Computed properties of Y3AgPd2Si2Ge (Amm2)

Y3AgPd2Si2Ge was built from Y3Ag3Si2Ge (P-62m) by replacing 66.7% of the Ag by Pd in an ordered pattern.

We optimised the atoms and lattice with plane-wave r2SCAN in VASP, keeping the symmetry. For comparison we relaxed it with PBEsol (VASP) and the machine-learned potential PET-OMat-S.

Computing times, on virtual CPUs of a shared Intel Xeon server
Method | k-points | One run
r2SCAN (VASP) | 5×5×7 | not given
r2SCAN (GPAW) | 5×5×7 | 12 min on 8 CPUs
PBEsol (VASP) | 5×5×7 | not given
LAK (VASP) | 5×5×7 | not given
MS-B86bl (VASP) | 5×5×7 | not given
PET-OMat-S | n/a | under 1 s on 1 CPU
PBEsol+DMFT (w2dynamics) | 8×6×6 | not given
One run is the wall time to compute the 9-atom cell from scratch, at fixed geometry with those k-points, plus any analysis of its bands, orbitals and charges, which differs between methods. DMFT's k-points and times are for primitive cells, which can have fewer atoms, and one run covers its bands and all the iterations of its loop.

The density of states is a broadened average over interpolated bands, and can be 20% or more from the value at the Fermi level itself.

The crystal is orthorhombic (Amm2). Its primitive cell in POSCAR format:
Y3AgPd2Si2Ge
1.0
6.9119 0.0689 0
-3.3963 6.0203 0
0 0 4.1606
Si Ge Y Pd Ag
2 1 3 2 1
Direct
0.3328 0.6772 0.5
0.6772 0.3328 0.5
0.9878 0.9878 0
0.425 0.0045 0
0.5822 0.5822 0
0.0045 0.425 0
0.7445 0.9975 0.5
0.9975 0.7445 0.5
0.2487 0.2487 0.5

Formation energy (eV/atom): r2SCAN gives −0.883, PBEsol gives −0.889, PET-OMat-S gives −0.842
Volume per atom (Å³): r2SCAN gives 19.35, PBEsol gives 18.73, PET-OMat-S gives 19.53
Bulk modulus (GPa): PET-OMat-S gives 95
Density of states within 0.4 eV of E_F (states/eV per atom): r2SCAN gives 0.48, PBEsol gives 0.52

It has no band gap in r2SCAN. Dynamical mean-field theory (PBEsol+DMFT in w2dynamics; U = 5.1 eV and J = 0.7 eV on Pd d) describes the paramagnet at 600 K. Such results depend on U and J. The paramagnet is a Fermi liquid. It has a mass enhancement of 1.0 and no large unscreened d moment.

At 0 K, PET-OMat-S finds no imaginary vibration in a supercell of 72 atoms. Its r2SCAN energy of mixing from Y3Ag3Si2Ge and Y3Pd3Si2Ge in the P-62m structure is +6 meV/atom.